Relaxed structures: AuCu2In

One point defect at a time was put into AuCu2In: In vacancy; Au vacancy; In-on-Au antisite. The perfect cell has 36 atoms. Its lattice was held, and the atoms relaxed.

AuCu2In (I-4m2), relaxed in PBEsol:
{"group": "I-4m2", "cell": {"a": 3.865, "c": 8.077}, "sites": [["Au", "2b", 0, 0, 0.5], ["Cu", "2a", 0, 0, 0], ["Cu", "2d", 0, 0.5, 0.75], ["In", "2c", 0, 0.5, 0.25]]}

A neutral In vacancy in AuCu2In (I-4m2), 36-atom cell, relaxed in r2SCAN:
{"group": "I-4m2", "cell": {"a": 11.675, "c": 8.119}, "sites": [["Au", "2b", 0, 0, 0.5], ["Au", "8g", 0.1668, 0.1668, 0], ["Au", "8i", 0, 0.3436, 0.4939], ["Cu", "2a", 0, 0, 0], ["Cu", "2d", 0, 0.5, 0.75], ["Cu", "8g", 0.1676, 0.1676, 0.5], ["Cu", "8h", 0.1565, 0.3435, 0.25], ["Cu", "8i", 0, 0.1648, 0.7492], ["Cu", "8i", 0, 0.3345, 0.0042], ["In", "8h", 0.1673, 0.6673, 0.75], ["In", "8i", 0, 0.1702, 0.2534]]}

A neutral In vacancy in AuCu2In (I-4m2), 36-atom cell, relaxed in PBEsol:
{"group": "I-4m2", "cell": {"a": 11.595, "c": 8.077}, "sites": [["Au", "2c", 0, 0.5, 0.25], ["Au", "8h", 0.1666, 0.3334, 0.75], ["Au", "8i", 0, 0.1564, 0.244], ["Cu", "2b", 0, 0, 0.5], ["Cu", "2d", 0, 0.5, 0.75], ["Cu", "8g", 0.1571, 0.1571, 0], ["Cu", "8h", 0.1677, 0.3323, 0.25], ["Cu", "8i", 0, 0.166, 0.7548], ["Cu", "8i", 0, 0.3347, 0.4988], ["In", "8g", 0.1673, 0.1673, 0.5], ["In", "8i", 0, 0.3301, 0.0036]]}

A neutral Au vacancy in AuCu2In (I-4m2), 36-atom cell, relaxed in r2SCAN:
{"group": "I-4m2", "cell": {"a": 11.675, "c": 8.119}, "sites": [["Au", "8g", 0.1631, 0.1631, 0], ["Au", "8i", 0, 0.3318, 0.4985], ["Cu", "2a", 0, 0, 0], ["Cu", "2d", 0, 0.5, 0.75], ["Cu", "8g", 0.1706, 0.1706, 0.5], ["Cu", "8h", 0.1672, 0.3328, 0.25], ["Cu", "8i", 0, 0.1718, 0.7516], ["Cu", "8i", 0, 0.3308, 0.0087], ["In", "2c", 0, 0.5, 0.25], ["In", "8h", 0.1663, 0.3337, 0.75], ["In", "8i", 0, 0.1512, 0.2703]]}

A neutral Au vacancy in AuCu2In (I-4m2), 36-atom cell, relaxed in PBEsol:
{"group": "I-4m2", "cell": {"a": 11.595, "c": 8.077}, "sites": [["Au", "8g", 0.1627, 0.1627, 0], ["Au", "8i", 0, 0.3325, 0.4987], ["Cu", "2a", 0, 0, 0], ["Cu", "2d", 0, 0.5, 0.75], ["Cu", "8g", 0.171, 0.171, 0.5], ["Cu", "8h", 0.1673, 0.3327, 0.25], ["Cu", "8i", 0, 0.1721, 0.7512], ["Cu", "8i", 0, 0.3305, 0.009], ["In", "2c", 0, 0.5, 0.25], ["In", "8h", 0.1663, 0.3337, 0.75], ["In", "8i", 0, 0.1511, 0.2713]]}

A neutral In-on-Au antisite in AuCu2In (I-4m2), 36-atom cell, relaxed in r2SCAN:
{"group": "I-4m2", "cell": {"a": 11.675, "c": 8.119}, "sites": [["Au", "8g", 0.1683, 0.1683, 0], ["Au", "8i", 0, 0.3322, 0.5], ["Cu", "2a", 0, 0, 0], ["Cu", "2d", 0, 0.5, 0.75], ["Cu", "8g", 0.1664, 0.1664, 0.5], ["Cu", "8h", 0.1666, 0.3334, 0.25], ["Cu", "8i", 0, 0.1645, 0.7528], ["Cu", "8i", 0, 0.3365, 0.9955], ["In", "2b", 0, 0, 0.5], ["In", "2c", 0, 0.5, 0.25], ["In", "8h", 0.1664, 0.3336, 0.75], ["In", "8i", 0, 0.1726, 0.2407]]}

A neutral In-on-Au antisite in AuCu2In (I-4m2), 36-atom cell, relaxed in PBEsol:
{"group": "I-4m2", "cell": {"a": 11.595, "c": 8.077}, "sites": [["Au", "8g", 0.1681, 0.1681, 0], ["Au", "8i", 0, 0.3321, 0.5], ["Cu", "2a", 0, 0, 0], ["Cu", "2d", 0, 0.5, 0.75], ["Cu", "8g", 0.1667, 0.1667, 0.5], ["Cu", "8h", 0.1666, 0.3334, 0.25], ["Cu", "8i", 0, 0.1646, 0.7529], ["Cu", "8i", 0, 0.3364, 0.9957], ["In", "2b", 0, 0, 0.5], ["In", "2c", 0, 0.5, 0.25], ["In", "8h", 0.1664, 0.3336, 0.75], ["In", "8i", 0, 0.1724, 0.241]]}
